Relaxed structures: Zr3N4

Biaxial strain was applied to Zr3N4 in the (110) plane. Positive strain is tensile. The atoms and the rest of the lattice relaxed, so that the only stress is the imposed one.

Zr3N4 (I-43d), relaxed in AM05 (VASP):
{"group": "I-43d", "cell": {"a": 6.698}, "sites": [["N", "16c", 0.0711, 0.0711, 0.0711], ["Zr", "12a", 0, 0.25, 0.375]]}

Zr3N4 (I-43d), relaxed in r2SCAN+D3(BJ) (our DFT code):
{"group": "I-43d", "cell": {"a": 6.746}, "sites": [["N", "16c", 0.0664, 0.0664, 0.0664], ["Zr", "12a", 0, 0.25, 0.375]]}

Zr3N4 (I-43d), -0.5% biaxial strain in the (110) plane, relaxed in HSE06 (our DFT code):
{"group": "Fdd2", "cell": {"a": 9.48, "b": 9.561, "c": 6.704}, "sites": [["N", "16b", 0.0578, 0.1249, 0.6833], ["N", "16b", 0.125, 0.4412, 0.567], ["Zr", "8a", 0, 0, 0.3739], ["Zr", "16b", 0.0629, 0.1886, 0.0002]]}

Zr3N4 (I-43d), -0.5% biaxial strain in the (110) plane, relaxed in PBEsol (our DFT code):
{"group": "Fdd2", "cell": {"a": 9.432, "b": 9.512, "c": 6.669}, "sites": [["N", "16b", 0.0533, 0.1247, 0.6787], ["N", "16b", 0.125, 0.196, 0.3216], ["Zr", "8a", 0, 0, 0.3742], ["Zr", "16b", 0.0629, 0.1883, 0.0001]]}

Zr3N4 (I-43d), -0.5% biaxial strain in the (110) plane, relaxed in r2SCAN (our DFT code):
{"group": "Fdd2", "cell": {"a": 9.535, "b": 9.619, "c": 6.742}, "sites": [["N", "16b", 0.059, 0.1249, 0.6846], ["N", "16b", 0.1249, 0.4398, 0.5658], ["Zr", "8a", 0, 0, 0.3738], ["Zr", "16b", 0.063, 0.1887, 0.0002]]}

Zr3N4 (I-43d), -0.5% biaxial strain in the (110) plane, relaxed in AM05 (VASP):
{"group": "Fdd2", "cell": {"a": 9.426, "b": 9.506, "c": 6.665}, "sites": [["N", "16b", 0.0531, 0.3753, 0.0715], ["N", "16b", 0.125, 0.3038, 0.4283], ["Zr", "8a", 0, 0, 0.8758], ["Zr", "16b", 0.0628, 0.3117, 0.7499]]}

Zr3N4 (I-43d), -0.5% biaxial strain in the (110) plane, relaxed in r2SCAN+D3(BJ) (our DFT code):
{"group": "Fdd2", "cell": {"a": 9.492, "b": 9.575, "c": 6.712}, "sites": [["N", "16b", 0.0575, 0.1248, 0.683], ["N", "16b", 0.125, 0.4415, 0.5673], ["Zr", "8a", 0, 0, 0.3739], ["Zr", "16b", 0.0629, 0.1886, 0.0002]]}

Zr3N4 (I-43d), +0.5% biaxial strain in the (110) plane, relaxed in HSE06 (our DFT code):
{"group": "Fdd2", "cell": {"a": 9.495, "b": 9.576, "c": 6.771}, "sites": [["N", "16b", 0.0592, 0.1251, 0.6851], ["N", "16b", 0.1249, 0.1897, 0.3153], ["Zr", "8a", 0, 0, 0.3738], ["Zr", "16b", 0.0636, 0.188, 0.0002]]}

Zr3N4 (I-43d), +0.5% biaxial strain in the (110) plane, relaxed in PBEsol (our DFT code):
{"group": "Fdd2", "cell": {"a": 9.447, "b": 9.526, "c": 6.736}, "sites": [["N", "16b", 0.0543, 0.125, 0.1799], ["N", "16b", 0.1247, 0.195, 0.8204], ["Zr", "8a", 0, 0, 0.8741], ["Zr", "16b", 0.0633, 0.1879, 0.5001]]}

Zr3N4 (I-43d), +0.5% biaxial strain in the (110) plane, relaxed in r2SCAN (our DFT code):
{"group": "Fdd2", "cell": {"a": 9.549, "b": 9.631, "c": 6.81}, "sites": [["N", "16b", 0.0604, 0.3749, 0.5636], ["N", "16b", 0.125, 0.3117, 0.9361], ["Zr", "8a", 0, 0, 0.3763], ["Zr", "16b", 0.0637, 0.312, 0.2497]]}

Zr3N4 (I-43d), +0.5% biaxial strain in the (110) plane, relaxed in AM05 (VASP):
{"group": "Fdd2", "cell": {"a": 9.441, "b": 9.52, "c": 6.732}, "sites": [["N", "16b", 0.0541, 0.125, 0.6797], ["N", "16b", 0.1247, 0.1952, 0.3206], ["Zr", "8a", 0, 0, 0.3741], ["Zr", "16b", 0.0633, 0.1879, 0.0001]]}

Zr3N4 (I-43d), +0.5% biaxial strain in the (110) plane, relaxed in r2SCAN+D3(BJ) (our DFT code):
{"group": "Fdd2", "cell": {"a": 9.507, "b": 9.587, "c": 6.779}, "sites": [["N", "16b", 0.0588, 0.1251, 0.6847], ["N", "16b", 0.1249, 0.1901, 0.3157], ["Zr", "8a", 0, 0, 0.3739], ["Zr", "16b", 0.0636, 0.188, 0.0002]]}

Zr3N4 (I-43d), +1% biaxial strain in the (110) plane, relaxed in HSE06 (our DFT code):
{"group": "Fdd2", "cell": {"a": 9.466, "b": 9.623, "c": 6.805}, "sites": [["N", "16b", 0.0596, 0.1252, 0.6863], ["N", "16b", 0.1249, 0.1882, 0.3144], ["Zr", "8a", 0, 0, 0.3726], ["Zr", "16b", 0.0647, 0.1884, 0.0005]]}

Zr3N4 (I-43d), +1% biaxial strain in the (110) plane, relaxed in PBEsol (our DFT code):
{"group": "Fdd2", "cell": {"a": 9.417, "b": 9.574, "c": 6.77}, "sites": [["N", "16b", 0.0547, 0.1251, 0.6809], ["N", "16b", 0.1245, 0.194, 0.3198], ["Zr", "8a", 0, 0, 0.3731], ["Zr", "16b", 0.0642, 0.1883, 0.0003]]}

Zr3N4 (I-43d), +1% biaxial strain in the (110) plane, relaxed in r2SCAN (our DFT code):
{"group": "Fdd2", "cell": {"a": 9.519, "b": 9.679, "c": 6.844}, "sites": [["N", "16b", 0.0607, 0.3747, 0.5623], ["N", "16b", 0.125, 0.3133, 0.937], ["Zr", "8a", 0, 0, 0.3775], ["Zr", "16b", 0.0649, 0.3115, 0.2494]]}

Zr3N4 (I-43d), +1% biaxial strain in the (110) plane, relaxed in AM05 (VASP):
{"group": "Fdd2", "cell": {"a": 9.411, "b": 9.568, "c": 6.765}, "sites": [["N", "16b", 0.0544, 0.125, 0.1806], ["N", "16b", 0.1245, 0.1942, 0.82], ["Zr", "8a", 0, 0, 0.8732], ["Zr", "16b", 0.0642, 0.1883, 0.5003]]}

Zr3N4 (I-43d), +1% biaxial strain in the (110) plane, relaxed in GAM (VASP):
{"group": "Fdd2", "cell": {"a": 9.655, "b": 9.817, "c": 6.942}, "sites": [["N", "16b", 0.0688, 0.3745, 0.554], ["N", "16b", 0.1243, 0.0725, 0.6962], ["Zr", "8a", 0, 0, 0.3774], ["Zr", "16b", 0.0659, 0.3115, 0.2486]]}

Zr3N4 (I-43d), +1% biaxial strain in the (110) plane, relaxed in r2SCAN+D3(BJ) (our DFT code):
{"group": "Fdd2", "cell": {"a": 9.477, "b": 9.635, "c": 6.813}, "sites": [["N", "16b", 0.0591, 0.1252, 0.6858], ["N", "16b", 0.1248, 0.1887, 0.3148], ["Zr", "8a", 0, 0, 0.3727], ["Zr", "16b", 0.0646, 0.1884, 0.0005]]}

Zr3N4 (I-43d), +1% biaxial strain in the (110) plane, other dimensions held, relaxed in HSE06 (our DFT code):
{"group": "Fdd2", "cell": {"a": 9.528, "b": 9.623, "c": 6.805}, "sites": [["N", "16b", 0.0608, 0.1252, 0.6869], ["N", "16b", 0.125, 0.1877, 0.3135], ["Zr", "8a", 0, 0, 0.3735], ["Zr", "16b", 0.0639, 0.1881, 0.0004]]}

Zr3N4 (I-43d), +1% biaxial strain in the (110) plane, other dimensions held, relaxed in PBEsol (our DFT code):
{"group": "Fdd2", "cell": {"a": 9.479, "b": 9.574, "c": 6.77}, "sites": [["N", "16b", 0.0555, 0.125, 0.6813], ["N", "16b", 0.1247, 0.1936, 0.3191], ["Zr", "8a", 0, 0, 0.3738], ["Zr", "16b", 0.0636, 0.188, 0.0002]]}

Zr3N4 (I-43d), +1% biaxial strain in the (110) plane, other dimensions held, relaxed in r2SCAN (our DFT code):
{"group": "Fdd2", "cell": {"a": 9.583, "b": 9.679, "c": 6.844}, "sites": [["N", "16b", 0.0621, 0.3748, 0.5617], ["N", "16b", 0.125, 0.0637, 0.688], ["Zr", "8a", 0, 0, 0.3765], ["Zr", "16b", 0.064, 0.3119, 0.2496]]}

Zr3N4 (I-43d), +1% biaxial strain in the (110) plane, other dimensions held, relaxed in AM05 (VASP):
{"group": "Fdd2", "cell": {"a": 9.473, "b": 9.568, "c": 6.765}, "sites": [["N", "16b", 0.0553, 0.125, 0.1811], ["N", "16b", 0.1247, 0.1938, 0.8193], ["Zr", "8a", 0, 0, 0.8738], ["Zr", "16b", 0.0636, 0.188, 0.5002]]}

Zr3N4 (I-43d), +1% biaxial strain in the (110) plane, other dimensions held, relaxed in r2SCAN+D3(BJ) (our DFT code):
{"group": "Fdd2", "cell": {"a": 9.539, "b": 9.635, "c": 6.813}, "sites": [["N", "16b", 0.0603, 0.1251, 0.6864], ["N", "16b", 0.1249, 0.1882, 0.314], ["Zr", "8a", 0, 0, 0.3736], ["Zr", "16b", 0.0639, 0.1881, 0.0003]]}
